Computed properties of ZrTa2VSi2 (Cm)

This crystal was derived from ZrTa2MoSi2 (Cm; itself made from Ta2Si by substitution) by replacing Mo by V.

Structure relaxed by r2SCAN in our DFT code. Relaxed separately: PBEsol (our DFT code).

Computing times, on virtual CPUs of a shared AMD EPYC server
Method | k-points | One run
r2SCAN (our DFT code) | 9×9×8 | 2.3 min on 1 CPU
PBEsol (our DFT code) | 9×9×8 | 84 s on 1 CPU
mBEEF (VASP) | 9×9×8 | not given
r2SCAN+SOC (our DFT code) | 9×9×8 | 3.3 min on 2 CPUs
HSEsol (our DFT code) | 7×7×7 | 95 s on 4 CPUs
HSE06 (our DFT code) | 7×7×7 | 74 s on 4 CPUs
PBEsol+DMFT (w2dynamics) | 8×8×8 | not given
One run is the wall time to compute the 6-atom cell from scratch, at fixed geometry with those k-points, plus any analysis of its bands, orbitals and charges, which differs between methods. DMFT's k-points and times are for primitive cells, which can have fewer atoms, and one run covers its bands and all the iterations of its loop.

In a related crystal, the Drude plasma energy (mean over directions) still moved with a finer grid through the Fermi surface. The plasma energy is the unscreened one, from the bands' slopes on the Fermi surface, which was sampled on a fine grid of its own, and not on the k-mesh. It is not the plasmon's energy, which is shifted by transitions between bands. Among metals that have been measured, Drude fits to optical data mostly come within 10% of such values for simple and noble metals. They are up to about 40% lower for transition metals and their compounds, and lower still for strongly correlated ones. The mean over directions is a root mean square. Spin-orbit coupling can matter with Ta: in tests on metals with 5d elements, it lowered the plasma energy by 5% typically and 17% at most. The resistivity is only the part that phonons cause in a perfect, ordered crystal, by the Boltzmann equation with harmonic phonons and no thermal expansion. In tests, half of 74 compounds measured 1.1 to 2 times r2SCAN's value, or 1.2 to 2.1 times PBEsol's, in part from their defects. A quarter measured more, carbides often several times as much, and a few about a third less than was computed. Spin-orbit coupling is left out, and can matter with Ta: in tests with Ta, W, Re, Ir and Pt, leaving it out put the resistivity 4 to 36% low. The mean over directions is the inverse of the mean conductivity, and is near a polycrystal's value.

Method | Formation energy (eV/atom) | Volume per atom (Å³) | Resistivity from phonons at 300 K (mean over directions), in μΩ cm | Drude plasma energy (mean over directions), in eV
r2SCAN | −0.541 | 16.07 | 47.9 | 3.62
PBEsol | −0.557 | 15.81 | 42.8 | 3.57

It has no band gap in r2SCAN, and the states at the Fermi level are mainly V d and Ta d. It has none in HSEsol or HSE06 either. Dynamical mean-field theory (PBEsol+DMFT in w2dynamics; U = 4.9 eV and J = 0.64 eV on V d) describes the paramagnet at 600 K. Such results depend on U and J. The paramagnet is a Fermi liquid. It has a mass enhancement of 1.2 and no large unscreened d moment.

At 0 K, r2SCAN finds no imaginary vibration in a supercell of 48 atoms.

The crystal is monoclinic (Cm). Its primitive cell in POSCAR format:
ZrTa2VSi2
1.0
4.4272 -2.5257 -0.0135
4.4272 2.5257 -0.0135
-4.4408 0 4.3261
Si Zr V Ta
2 1 1 2
Direct
0.2435 0.7444 0.9943
0.7444 0.2435 0.9943
0.3419 0.3419 0.1858
0.165 0.165 0.4965
0.6625 0.6625 0.8309
0.8426 0.8426 0.4982